Relaxed structures: La4YSe5

In La4YSe5, one Se atom in 25 (next to 6 La) was replaced by P, Cl or Te. All runs used one cell of 50 atoms, in which the atoms and the lattice relaxed.

La4YSe5 (I4/mmm), relaxed in PBEsol:
{"group": "I4/mmm", "cell": {"a": 4.216, "c": 29.777}, "sites": [["La", "4e", 0, 0, 0.1982], ["La", "4e", 0, 0, 0.4002], ["Se", "2b", 0, 0, 0.5], ["Se", "4e", 0, 0, 0.0961], ["Se", "4e", 0, 0, 0.2993], ["Y", "2a", 0, 0, 0]]}

La4YSe5 (I4/mmm), relaxed in r2SCAN+SOC:
{"group": "I4/mmm", "cell": {"a": 4.274, "c": 30.211}, "sites": [["La", "4e", 0, 0, 0.1974], ["La", "4e", 0, 0, 0.3998], ["Se", "2b", 0, 0, 0.5], ["Se", "4e", 0, 0, 0.0955], ["Se", "4e", 0, 0, 0.2988], ["Y", "2a", 0, 0, 0]]}

La4YSe5 (I4/mmm), relaxed in HSE06:
{"group": "I4/mmm", "cell": {"a": 4.249, "c": 30.13}, "sites": [["La", "4e", 0, 0, 0.1961], ["La", "4e", 0, 0, 0.3991], ["Se", "2b", 0, 0, 0.5], ["Se", "4e", 0, 0, 0.0949], ["Se", "4e", 0, 0, 0.2978], ["Y", "2a", 0, 0, 0]]}

P substituting for Se (next to 6 La) in La4YSe5 (I4/mmm), 1 in 25, relaxed in r2SCAN:
{"group": "I4", "cell": {"a": 9.556, "c": 30.183}, "sites": [["La", "2a", 0, 0, 0.0022], ["La", "2a", 0, 0, 0.1972], ["La", "2a", 0, 0, 0.3997], ["La", "2a", 0, 0, 0.6021], ["La", "8c", 0.0973, 0.2903, 0.1018], ["La", "8c", 0.1002, 0.2995, 0.4979], ["La", "8c", 0.1005, 0.3004, 0.8995], ["La", "8c", 0.1005, 0.2992, 0.6999], ["P", "2a", 0, 0, 0.0998], ["Se", "2a", 0, 0, 0.2992], ["Se", "2a", 0, 0, 0.5008], ["Se", "2a", 0, 0, 0.7042], ["Se", "2a", 0, 0, 0.8968], ["Se", "8c", 0.0969, 0.3008, 0.5991], ["Se", "8c", 0.0995, 0.3001, 0.7997], ["Se", "8c", 0.0996, 0.3005, 0.2044], ["Se", "8c", 0.0998, 0.3004, 0.0005], ["Se", "8c", 0.1001, 0.3001, 0.396], ["Y", "2a", 0, 0, 0.8001], ["Y", "8c", 0.1005, 0.2995, 0.3006]]}

P substituting for Se (next to 6 La) in La4YSe5 (I4/mmm), 1 in 25, relaxed in PBEsol:
{"group": "I4", "cell": {"a": 9.426, "c": 29.76}, "sites": [["La", "2a", 0, 0, 0.0016], ["La", "2a", 0, 0, 0.4018], ["La", "2a", 0, 0, 0.5978], ["La", "2a", 0, 0, 0.7994], ["La", "8c", 0.0979, 0.2918, 0.5014], ["La", "8c", 0.1002, 0.3002, 0.2994], ["La", "8c", 0.1002, 0.2997, 0.8984], ["La", "8c", 0.1003, 0.2996, 0.1002], ["P", "2a", 0, 0, 0.4999], ["Se", "2a", 0, 0, 0.1038], ["Se", "2a", 0, 0, 0.2971], ["Se", "2a", 0, 0, 0.6992], ["Se", "2a", 0, 0, 0.9005], ["Se", "8c", 0.0973, 0.3008, 0.9994], ["Se", "8c", 0.0997, 0.3002, 0.6039], ["Se", "8c", 0.0999, 0.3003, 0.4004], ["Se", "8c", 0.0999, 0.3, 0.1998], ["Se", "8c", 0.1, 0.3, 0.7964], ["Y", "2a", 0, 0, 0.2002], ["Y", "8c", 0.1004, 0.3002, 0.7004]]}

P substituting for Se (next to 6 La) in La4YSe5 (I4/mmm), 1 in 25, relaxed in HSE06:
{"group": "I4", "cell": {"a": 9.507, "c": 30.084}, "sites": [["La", "2a", 0, 0, 0.0021], ["La", "2a", 0, 0, 0.1967], ["La", "2a", 0, 0, 0.4004], ["La", "2a", 0, 0, 0.6034], ["La", "8c", 0.0972, 0.2898, 0.1026], ["La", "8c", 0.1004, 0.2993, 0.4969], ["La", "8c", 0.1005, 0.2986, 0.6993], ["La", "8c", 0.101, 0.3007, 0.9], ["P", "2a", 0, 0, 0.0994], ["Se", "2a", 0, 0, 0.2993], ["Se", "2a", 0, 0, 0.5017], ["Se", "2a", 0, 0, 0.7047], ["Se", "2a", 0, 0, 0.8967], ["Se", "8c", 0.0967, 0.3008, 0.5983], ["Se", "8c", 0.0992, 0.3006, 0.2048], ["Se", "8c", 0.0996, 0.3002, 0.7997], ["Se", "8c", 0.0996, 0.3007, 0.0012], ["Se", "8c", 0.1002, 0.3002, 0.3956], ["Y", "2a", 0, 0, 0.7999], ["Y", "8c", 0.101, 0.2999, 0.3007]]}

Cl substituting for Se (next to 6 La) in La4YSe5 (I4/mmm), 1 in 25, relaxed in r2SCAN:
{"group": "I4", "cell": {"a": 9.539, "c": 30.197}, "sites": [["Cl", "2a", 0, 0, 0.0968], ["La", "2a", 0, 0, 0.1987], ["La", "2a", 0, 0, 0.4003], ["La", "2a", 0, 0, 0.6028], ["La", "2a", 0, 0, 0.9946], ["La", "8c", 0.0996, 0.3007, 0.4971], ["La", "8c", 0.0997, 0.2996, 0.901], ["La", "8c", 0.1006, 0.3013, 0.6993], ["La", "8c", 0.1009, 0.3013, 0.1037], ["Se", "2a", 0, 0, 0.2991], ["Se", "2a", 0, 0, 0.5013], ["Se", "2a", 0, 0, 0.7048], ["Se", "2a", 0, 0, 0.8947], ["Se", "8c", 0.0992, 0.3008, 0.5984], ["Se", "8c", 0.0998, 0.2999, 0.3951], ["Se", "8c", 0.1002, 0.3, 0.8001], ["Se", "8c", 0.1003, 0.2989, 0.0022], ["Se", "8c", 0.1007, 0.3001, 0.205], ["Y", "2a", 0, 0, 0.8001], ["Y", "8c", 0.0996, 0.3001, 0.2998]]}

Cl substituting for Se (next to 6 La) in La4YSe5 (I4/mmm), 1 in 25, relaxed in PBEsol:
{"group": "I4", "cell": {"a": 9.408, "c": 29.738}, "sites": [["Cl", "2a", 0, 0, 0.0986], ["La", "2a", 0, 0, 0.1992], ["La", "2a", 0, 0, 0.3995], ["La", "2a", 0, 0, 0.6018], ["La", "2a", 0, 0, 0.9978], ["La", "8c", 0.0997, 0.3005, 0.4982], ["La", "8c", 0.1, 0.2999, 0.9003], ["La", "8c", 0.1001, 0.3007, 0.7001], ["La", "8c", 0.1007, 0.2985, 0.1021], ["Se", "2a", 0, 0, 0.299], ["Se", "2a", 0, 0, 0.5006], ["Se", "2a", 0, 0, 0.704], ["Se", "2a", 0, 0, 0.8965], ["Se", "8c", 0.0978, 0.3014, 0.5993], ["Se", "8c", 0.1, 0.3, 0.3959], ["Se", "8c", 0.1001, 0.2999, 0.8002], ["Se", "8c", 0.1004, 0.2995, 0.0011], ["Se", "8c", 0.1004, 0.2998, 0.2038], ["Y", "2a", 0, 0, 0.8001], ["Y", "8c", 0.0998, 0.3001, 0.2997]]}

Cl substituting for Se (next to 6 La) in La4YSe5 (I4/mmm), 1 in 25, relaxed in HSE06:
{"group": "I4", "cell": {"a": 9.487, "c": 30.132}, "sites": [["Cl", "2a", 0, 0, 0.0959], ["La", "2a", 0, 0, 0.1988], ["La", "2a", 0, 0, 0.401], ["La", "2a", 0, 0, 0.6038], ["La", "2a", 0, 0, 0.9924], ["La", "8c", 0.0994, 0.3007, 0.4959], ["La", "8c", 0.0995, 0.2993, 0.9017], ["La", "8c", 0.1003, 0.302, 0.6986], ["La", "8c", 0.1014, 0.3044, 0.105], ["Se", "2a", 0, 0, 0.2993], ["Se", "2a", 0, 0, 0.5022], ["Se", "2a", 0, 0, 0.7055], ["Se", "2a", 0, 0, 0.8938], ["Se", "8c", 0.0997, 0.2999, 0.3946], ["Se", "8c", 0.1002, 0.2983, 0.0031], ["Se", "8c", 0.1003, 0.2999, 0.8001], ["Se", "8c", 0.1006, 0.3005, 0.5976], ["Se", "8c", 0.1012, 0.2999, 0.2056], ["Y", "2a", 0, 0, 0.8001], ["Y", "8c", 0.0993, 0.3, 0.2998]]}

Te substituting for Se (next to 6 La) in La4YSe5 (I4/mmm), 1 in 25, relaxed in r2SCAN:
{"group": "I4", "cell": {"a": 9.583, "c": 30.302}, "sites": [["La", "2a", 0, 0, 0.2034], ["La", "2a", 0, 0, 0.4009], ["La", "2a", 0, 0, 0.6028], ["La", "2a", 0, 0, 0.9932], ["La", "8c", 0.0994, 0.3002, 0.6996], ["La", "8c", 0.0998, 0.2996, 0.9001], ["La", "8c", 0.1009, 0.2998, 0.4972], ["La", "8c", 0.1012, 0.3123, 0.1031], ["Se", "2a", 0, 0, 0.3018], ["Se", "2a", 0, 0, 0.5016], ["Se", "2a", 0, 0, 0.7045], ["Se", "2a", 0, 0, 0.8934], ["Se", "8c", 0.0996, 0.3007, 0.0011], ["Se", "8c", 0.0998, 0.3, 0.3955], ["Se", "8c", 0.1002, 0.2999, 0.205], ["Se", "8c", 0.1003, 0.3001, 0.7998], ["Se", "8c", 0.1058, 0.2967, 0.5985], ["Te", "2a", 0, 0, 0.0985], ["Y", "2a", 0, 0, 0.7994], ["Y", "8c", 0.1, 0.3002, 0.3002]]}

Te substituting for Se (next to 6 La) in La4YSe5 (I4/mmm), 1 in 25, relaxed in PBEsol:
{"group": "I4", "cell": {"a": 9.453, "c": 29.857}, "sites": [["La", "2a", 0, 0, 0.2039], ["La", "2a", 0, 0, 0.4006], ["La", "2a", 0, 0, 0.6019], ["La", "2a", 0, 0, 0.994], ["La", "8c", 0.0999, 0.3, 0.8997], ["La", "8c", 0.1002, 0.2999, 0.7002], ["La", "8c", 0.1005, 0.2998, 0.4982], ["La", "8c", 0.1012, 0.312, 0.102], ["Se", "2a", 0, 0, 0.302], ["Se", "2a", 0, 0, 0.5011], ["Se", "2a", 0, 0, 0.7036], ["Se", "2a", 0, 0, 0.894], ["Se", "8c", 0.0997, 0.3003, 0.0006], ["Se", "8c", 0.0999, 0.3004, 0.2041], ["Se", "8c", 0.1, 0.3, 0.3962], ["Se", "8c", 0.1, 0.3001, 0.7999], ["Se", "8c", 0.1059, 0.2967, 0.5992], ["Te", "2a", 0, 0, 0.0989], ["Y", "2a", 0, 0, 0.7992], ["Y", "8c", 0.0996, 0.2995, 0.3001]]}

Te substituting for Se (next to 6 La) in La4YSe5 (I4/mmm), 1 in 25, relaxed in r2SCAN+SOC:
{"group": "I4", "cell": {"a": 9.583, "c": 30.298}, "sites": [["La", "2a", 0, 0, 0.2035], ["La", "2a", 0, 0, 0.4009], ["La", "2a", 0, 0, 0.6028], ["La", "2a", 0, 0, 0.9933], ["La", "8c", 0.0995, 0.3002, 0.6996], ["La", "8c", 0.0998, 0.2996, 0.9001], ["La", "8c", 0.1008, 0.2998, 0.4972], ["La", "8c", 0.1012, 0.3123, 0.103], ["Se", "2a", 0, 0, 0.3018], ["Se", "2a", 0, 0, 0.5015], ["Se", "2a", 0, 0, 0.7044], ["Se", "2a", 0, 0, 0.8935], ["Se", "8c", 0.0996, 0.3007, 0.0011], ["Se", "8c", 0.0998, 0.3, 0.3955], ["Se", "8c", 0.1002, 0.2999, 0.205], ["Se", "8c", 0.1002, 0.3001, 0.7999], ["Se", "8c", 0.1058, 0.2967, 0.5986], ["Te", "2a", 0, 0, 0.0985], ["Y", "2a", 0, 0, 0.7994], ["Y", "8c", 0.0999, 0.3001, 0.3002]]}

Te substituting for Se (next to 6 La) in La4YSe5 (I4/mmm), 1 in 25, relaxed in HSE06:
{"group": "I4", "cell": {"a": 9.527, "c": 30.223}, "sites": [["La", "2a", 0, 0, 0.0039], ["La", "2a", 0, 0, 0.3921], ["La", "2a", 0, 0, 0.6028], ["La", "2a", 0, 0, 0.8013], ["La", "8c", 0.0992, 0.3, 0.099], ["La", "8c", 0.0996, 0.2996, 0.3007], ["La", "8c", 0.1007, 0.3001, 0.8961], ["La", "8c", 0.1014, 0.3124, 0.5043], ["Se", "2a", 0, 0, 0.1049], ["Se", "2a", 0, 0, 0.2928], ["Se", "2a", 0, 0, 0.7017], ["Se", "2a", 0, 0, 0.9023], ["Se", "8c", 0.0997, 0.3002, 0.402], ["Se", "8c", 0.0998, 0.2998, 0.7949], ["Se", "8c", 0.1002, 0.2999, 0.6055], ["Se", "8c", 0.1004, 0.3001, 0.1999], ["Se", "8c", 0.106, 0.2968, 0.9977], ["Te", "2a", 0, 0, 0.4976], ["Y", "2a", 0, 0, 0.1993], ["Y", "8c", 0.0998, 0.3004, 0.7002]]}
